Co2NiAu6Ga6 (R3)

This crystal was modelled from CoAu2In2 (P3m1; itself made from Au3In2 by substitution) by replacing In by Ga, then replacing 33.3% of the Co by Ni in an ordered pattern.

Our DFT code relaxed the cell in r2SCAN, with our DFT code's soft PAW datasets, plane waves to 500 eV, Gaussian smearing of 0.1 eV. That geometry also served for the hybrid HSE06 (our DFT code). A copy was also relaxed with PBEsol (our DFT code) and the machine-learned potential PET-OMat-S.

Computing times, on virtual CPUs of a shared AMD EPYC server
Method | k-points | One run
r2SCAN (our DFT code) | 6×6×6 | 4.2 min on 1 CPU
r2SCAN (VASP) | 6×6×6 | not given
PBEsol (our DFT code) | 6×6×6 | 2.9 min on 1 CPU
r2SCAN (our DFT code, second run) | 6×6×6 | 3.3 min on 1 CPU
HSE06 (our DFT code) | 6×6×6 | 2.3 min on 16 CPUs
HISS (our DFT code) | 6×6×6 | 2.6 min on 16 CPUs
PET-OMat-S | n/a | under 1 s on 1 CPU
One run is the wall time to compute the 15-atom cell from scratch, at fixed geometry with those k-points, plus any analysis of its bands, orbitals and charges, which differs between methods.

The properties listed below are for a state with no moment on Co or Ni. HSE06 tends to make a metal's bands too wide and its moments too large, so a GGA is often nearer to measurement. The density of states is a broadened average over interpolated bands, and can be 20% or more from the value at the Fermi level itself.

Property | Method and value
Formation energy (eV/atom) | r2SCAN gives −0.045, PBEsol gives −0.106, PET-OMat-S gives −0.105
Volume per atom (Å³) | r2SCAN gives 16.54, PBEsol gives 16.25, PET-OMat-S gives 17.17
Bulk modulus (GPa) | PET-OMat-S gives 102
Density of states within 0.4 eV of E_F (states/eV per atom) | r2SCAN gives 0.57, HSE06 gives 0.41, PBEsol gives 0.62

It has no band gap in r2SCAN. It has none in HSE06 or HISS either.

At 0 K, PET-OMat-S finds no imaginary vibration at the zone centre. Its r2SCAN energy of mixing from CoAu2Ga2 and NiAu2Ga2 in the P3m1 structure is +29 meV/atom.

Trigonal, R3 (No. 146, hexagonal axes), with a = 7.356 Å, c = 15.880 Å
Ni 3a (0, 0, 0.0757)
Co 3a (0, 0, 0.3915), 3a (0, 0, 0.7218)
Ga 9b (0.3411, 0.0006, 0.1047), 3a (0, 0, 0.2228), 3a (0, 0, 0.5400), 3a (0, 0, 0.8699)
Au 9b (0.0024, 0.3407, 0.2666), 9b (0.3249, 0.3278, 0.0215)